Relaxed structures: CsAsH

In CsAsH, one As atom in 12 was replaced by Si, S or Sb. All runs used one cell of 36 atoms, in which the atoms and the lattice relaxed.

Si substituting for As in CsAsH (C2/m), 1 in 12, spin-polarized, relaxed in r2SCAN:
36
Lattice="0.0683 0 -10.3142 6.1025 -8.5136 -0.0346 -6.1025 -8.5136 0.0346" pbc="T T T"
H 2.04 -14.179 -10.065
H 2.04 -2.848 -10.065
H 2.028 -8.514 -10.02
Si -0.857 -8.514 -9.577
As -0.851 -14.162 -9.465
As -0.851 -2.865 -9.465
Cs 1.687 -11.368 -8.768
Cs -4.457 -8.514 -8.834
Cs 1.687 -5.659 -8.768
Cs 4.585 -8.514 -6.668
Cs -1.541 -11.33 -6.631
Cs -1.541 -5.697 -6.631
As 0.957 -14.181 -5.985
As 0.971 -8.514 -6.003
As 0.957 -2.846 -5.985
H -1.943 -14.184 -5.414
H -1.926 -8.514 -5.409
H -1.943 -2.844 -5.414
H 2.023 -14.178 -4.874
H 2.037 -8.514 -4.887
H 2.023 -2.849 -4.874
As -0.877 -14.184 -4.302
As -0.853 -8.514 -4.304
As -0.877 -2.843 -4.302
Cs 1.617 -11.327 -3.653
Cs 1.617 -5.7 -3.653
Cs -4.469 -8.514 -3.613
Cs -1.639 -11.363 -1.548
Cs 4.532 -8.514 -1.515
Cs -1.639 -5.664 -1.548
As 0.895 -14.155 -0.851
As 0.895 -2.872 -0.851
As 0.881 -8.514 -0.809
H -1.983 -8.514 -0.404
H -1.996 -14.177 -0.251
H -1.996 -2.85 -0.251

Si substituting for As in CsAsH (C2/m), 1 in 12, spin-polarized, relaxed in PBEsol:
36
Lattice="0.2628 0 -9.8451 5.9335 -8.4429 -0.1493 -5.9335 -8.4429 0.1493" pbc="T T T"
H 2.237 -2.82 -9.595
H 2.227 -8.443 -9.536
H -3.697 -5.623 -9.445
Si -0.651 -8.443 -9.076
As -0.64 -14.049 -8.99
As -0.64 -2.836 -8.99
Cs 1.823 -11.279 -8.382
Cs 1.823 -5.607 -8.382
Cs -4.143 -8.443 -8.327
Cs 4.567 -8.443 -6.475
Cs -1.391 -11.24 -6.32
Cs -1.391 -5.645 -6.32
As 1.037 -14.063 -5.755
As 1.045 -8.443 -5.802
As 1.037 -2.823 -5.755
H 4.087 -11.262 -5.332
H 4.087 -5.624 -5.332
H -1.833 -8.443 -5.184
H 2.127 -8.443 -4.67
H -3.815 -11.268 -4.482
H -3.815 -5.618 -4.482
As -0.766 -14.067 -4.057
As -0.738 -8.443 -4.073
As -0.766 -2.819 -4.057
Cs 1.656 -11.227 -3.503
Cs 1.656 -5.658 -3.503
Cs -4.251 -8.443 -3.333
Cs 4.42 -8.443 -1.554
Cs -1.577 -11.263 -1.459
Cs -1.577 -5.623 -1.459
As 0.882 -14.04 -0.862
As 0.882 -2.846 -0.862
As 0.865 -8.443 -0.803
H 3.938 -11.271 -0.406
H -1.981 -8.443 -0.39
H 3.938 -5.615 -0.406

Si substituting for As in CsAsH (C2/m), 1 in 12, spin-polarized, relaxed in HSE06:
36
Lattice="-0.1046 0 -10.4728 6.2158 -8.4841 0.0679 -6.2158 -8.4841 -0.0679" pbc="T T T"
H 1.87 -14.128 -10.256
H 1.87 -2.841 -10.256
H 1.856 -8.484 -10.197
Si -1.019 -8.484 -9.707
As -1.006 -14.114 -9.609
As -1.006 -2.854 -9.609
Cs -4.697 -8.484 -9.107
Cs 1.54 -11.332 -8.932
Cs 1.54 -5.636 -8.932
Cs -1.652 -11.288 -6.702
Cs -1.652 -5.68 -6.702
Cs 4.592 -8.484 -6.642
As 0.851 -14.129 -6.082
As 0.868 -8.484 -6.1
As 0.851 -2.839 -6.082
H -2.033 -14.134 -5.461
H -2.016 -8.484 -5.455
H -2.033 -2.834 -5.461
H 1.937 -14.127 -4.988
H 1.953 -8.484 -5.002
H 1.937 -2.842 -4.988
As -0.949 -14.133 -4.366
As -0.922 -8.484 -4.368
As -0.949 -2.835 -4.366
Cs -4.662 -8.484 -3.815
Cs 1.554 -11.288 -3.746
Cs 1.554 -5.68 -3.746
Cs -1.663 -11.321 -1.54
Cs -1.663 -5.647 -1.54
Cs 4.615 -8.484 -1.397
As 0.881 -14.109 -0.869
As 0.881 -2.86 -0.869
As 0.864 -8.484 -0.811
H -1.982 -8.484 -0.366
H -1.996 -14.123 -0.221
H -1.996 -2.845 -0.221

S substituting for As in CsAsH (C2/m), 1 in 12, relaxed in r2SCAN:
36
Lattice="-0.0292 0 -10.6001 6.245 -8.2811 0.0244 -6.245 -8.2811 -0.0244" pbc="T T T"
H 1.874 -13.648 -10.312
H 1.874 -2.914 -10.312
H -0.491 -8.281 -10.229
As -1.018 -13.698 -9.768
As -1.018 -2.864 -9.768
Cs 1.462 -10.737 -9.184
S -1.49 -8.281 -9.227
Cs 1.462 -5.825 -9.184
Cs -4.866 -8.281 -9.117
Cs -1.719 -11.005 -6.915
Cs -1.719 -5.557 -6.915
Cs 4.499 -8.281 -6.815
As 0.82 -13.79 -6.238
As 0.82 -2.772 -6.238
As 0.879 -8.281 -6.096
H -2.008 -8.281 -5.554
H -2.027 -13.797 -5.518
H -2.027 -2.765 -5.518
H 1.941 -13.802 -5.187
H 1.941 -2.76 -5.187
H 1.923 -8.281 -4.966
As -0.902 -13.783 -4.471
As -0.902 -2.779 -4.471
As -0.94 -8.281 -4.445
Cs -4.639 -8.281 -3.861
Cs 1.657 -11.068 -3.692
Cs 1.657 -5.494 -3.692
Cs 4.739 -8.281 -1.591
Cs -1.639 -10.679 -1.338
As 1.203 -8.281 -1.318
Cs -1.639 -5.883 -1.338
As 0.844 -13.686 -0.825
As 0.844 -2.876 -0.825
H -2.05 -13.681 -0.279
H -2.05 -2.881 -0.279
H 2.177 -8.281 -0.123

S substituting for As in CsAsH (C2/m), 1 in 12, relaxed in PBEsol:
36
Lattice="0.1236 0 -10.1729 6.0947 -8.1895 -0.0661 -6.0947 -8.1895 0.0661" pbc="T T T"
H 2.011 -13.479 -9.9
H -0.24 -8.189 -9.923
H 2.011 -2.9 -9.9
As -0.859 -13.553 -9.322
As -0.859 -2.826 -9.322
Cs 1.555 -10.624 -8.806
S -1.253 -8.189 -8.84
Cs 1.555 -5.755 -8.806
Cs -4.579 -8.189 -8.697
Cs -1.595 -10.858 -6.623
Cs 4.487 -8.189 -6.634
Cs -1.595 -5.521 -6.623
As 0.874 -13.642 -6.038
As 0.874 -2.737 -6.038
As 0.973 -8.189 -5.868
H -1.952 -13.64 -5.304
H -1.899 -8.189 -5.309
H -1.952 -2.739 -5.304
H 2.014 -13.656 -4.979
H 2.014 -2.723 -4.979
H 2.02 -8.189 -4.709
As -0.813 -13.63 -4.246
As -0.811 -8.189 -4.189
As -0.813 -2.749 -4.246
Cs 1.69 -10.956 -3.561
Cs -4.467 -8.189 -3.62
Cs 1.69 -5.423 -3.561
Cs 4.615 -8.189 -1.6
Cs -1.608 -10.58 -1.268
As 1.125 -8.189 -1.3
Cs -1.608 -5.799 -1.268
As 0.807 -13.524 -0.845
As 0.807 -2.855 -0.845
H -2.071 -13.532 -0.261
H -2.071 -2.847 -0.261
H 2.143 -8.189 -0.118

S substituting for As in CsAsH (C2/m), 1 in 12, relaxed in HSE06:
36
Lattice="-0.1878 0 -10.6396 6.4174 -8.2843 0.1175 -6.4174 -8.2843 -0.1175" pbc="T T T"
H 1.73 -13.653 -10.425
H 1.73 -2.915 -10.425
H -0.744 -8.284 -10.181
As -1.14 -13.698 -9.786
As -1.14 -2.871 -9.786
Cs 1.36 -10.763 -9.264
Cs -5.148 -8.284 -9.289
Cs 1.36 -5.805 -9.264
S -1.754 -8.284 -9.231
Cs -1.82 -11.008 -6.902
Cs -1.82 -5.56 -6.902
Cs 4.564 -8.284 -6.718
As 0.731 -13.802 -6.273
As 0.731 -2.767 -6.273
As 0.775 -8.284 -6.152
H -2.097 -13.812 -5.503
H -2.097 -8.284 -5.529
H -2.097 -2.757 -5.503
H 1.874 -13.816 -5.24
H 1.874 -2.752 -5.24
H 1.849 -8.284 -5.048
As -0.95 -13.793 -4.474
As -0.95 -2.775 -4.474
As -0.996 -8.284 -4.449
Cs -4.869 -8.284 -3.978
Cs 1.623 -11.056 -3.729
Cs 1.623 -5.513 -3.729
Cs 4.803 -8.284 -1.475
Cs -1.656 -10.676 -1.317
As 1.215 -8.284 -1.336
Cs -1.656 -5.893 -1.317
As 0.819 -13.699 -0.865
As 0.819 -2.869 -0.865
H -2.05 -13.657 -0.225
H -2.05 -2.911 -0.225
H 2.172 -8.284 -0.12

Sb substituting for As in CsAsH (C2/m), 1 in 12, relaxed in r2SCAN:
36
Lattice="0.0946 0 -10.303 6.1227 -8.5902 -0.0494 -6.1227 -8.5902 0.0494" pbc="T T T"
H 2.078 -14.359 -10.06
H 2.136 -8.59 -10.052
H 2.078 -2.821 -10.06
As -0.82 -14.311 -9.469
As -0.82 -2.87 -9.469
Sb -0.879 -8.59 -9.39
Cs 1.711 -11.507 -8.818
Cs -4.564 -8.59 -8.777
Cs 1.711 -5.674 -8.818
Cs 4.582 -8.59 -6.656
Cs -1.525 -11.49 -6.586
Cs -1.525 -5.69 -6.586
As 0.969 -14.326 -5.973
As 0.978 -8.59 -6.001
As 0.969 -2.854 -5.973
H -1.931 -14.338 -5.398
H -1.918 -8.59 -5.421
H -1.931 -2.842 -5.398
H 2.034 -14.324 -4.86
H 2.047 -8.59 -4.891
H 2.034 -2.857 -4.86
As -0.864 -14.338 -4.286
As -0.85 -8.59 -4.311
As -0.864 -2.843 -4.286
Cs 1.633 -11.444 -3.669
Cs 1.633 -5.736 -3.669
Cs -4.46 -8.59 -3.602
Cs -1.604 -11.497 -1.53
Cs 4.581 -8.59 -1.544
Cs -1.604 -5.684 -1.53
As 0.911 -14.319 -0.861
As 1.001 -8.59 -0.885
As 0.911 -2.861 -0.861
H -2.16 -8.59 -0.363
H -1.986 -14.335 -0.271
H -1.986 -2.845 -0.271

Sb substituting for As in CsAsH (C2/m), 1 in 12, relaxed in PBEsol:
36
Lattice="0.2704 0 -9.8844 5.9507 -8.4991 -0.1534 -5.9507 -8.4991 0.1534" pbc="T T T"
H 2.305 -8.499 -9.638
H -3.693 -11.284 -9.487
H -3.693 -5.715 -9.487
As -0.626 -14.158 -9.04
Sb -0.687 -8.499 -8.96
As -0.626 -2.84 -9.04
Cs 1.828 -11.381 -8.474
Cs 1.828 -5.617 -8.474
Cs -4.27 -8.499 -8.319
Cs 4.557 -8.499 -6.483
Cs -1.384 -11.37 -6.306
Cs -1.384 -5.628 -6.306
As 1.039 -14.175 -5.774
As 1.05 -8.499 -5.806
As 1.039 -2.823 -5.774
H 4.106 -11.311 -5.34
H 4.106 -5.687 -5.34
H -1.83 -8.499 -5.218
H 2.136 -8.499 -4.685
H -3.829 -11.325 -4.499
H -3.829 -5.673 -4.499
As -0.76 -14.187 -4.065
As -0.746 -8.499 -4.096
As -0.76 -2.811 -4.065
Cs 1.663 -11.325 -3.532
Cs 1.663 -5.673 -3.532
Cs -4.257 -8.499 -3.358
Cs 4.465 -8.499 -1.577
Cs -1.543 -11.37 -1.454
Cs -1.543 -5.628 -1.454
As 0.898 -14.169 -0.87
As 0.976 -8.499 -0.899
As 0.898 -2.829 -0.87
H 3.966 -11.314 -0.424
H -2.165 -8.499 -0.356
H 3.966 -5.684 -0.424

Sb substituting for As in CsAsH (C2/m), 1 in 12, relaxed in HSE06:
36
Lattice="-0.0754 0 -10.4637 6.2367 -8.5578 0.052 -6.2367 -8.5578 -0.052" pbc="T T T"
H 1.911 -14.307 -10.253
H 1.911 -2.808 -10.253
H 1.966 -8.558 -10.229
As -0.973 -14.262 -9.617
As -0.973 -2.853 -9.617
Sb -1.031 -8.558 -9.52
Cs 1.567 -11.471 -8.991
Cs -4.808 -8.558 -9.048
Cs 1.567 -5.645 -8.991
Cs -1.633 -11.444 -6.662
Cs -1.633 -5.672 -6.662
Cs 4.594 -8.558 -6.626
As 0.863 -14.27 -6.069
As 0.875 -8.558 -6.104
As 0.863 -2.846 -6.069
H -2.006 -8.558 -5.472
H -2.021 -14.282 -5.443
H -2.021 -2.833 -5.443
H 1.95 -14.27 -4.976
H 1.964 -8.558 -5.011
H 1.95 -2.845 -4.976
As -0.918 -8.558 -4.38
As -0.935 -14.279 -4.348
As -0.935 -2.837 -4.348
Cs 1.57 -11.401 -3.763
Cs -4.642 -8.558 -3.798
Cs 1.57 -5.715 -3.763
Cs -1.624 -11.451 -1.517
Cs -1.624 -5.665 -1.517
Cs 4.659 -8.558 -1.437
As 0.896 -14.27 -0.879
As 0.983 -8.558 -0.887
As 0.896 -2.846 -0.879
H -2.16 -8.558 -0.311
H -1.987 -14.283 -0.244
H -1.987 -2.832 -0.244
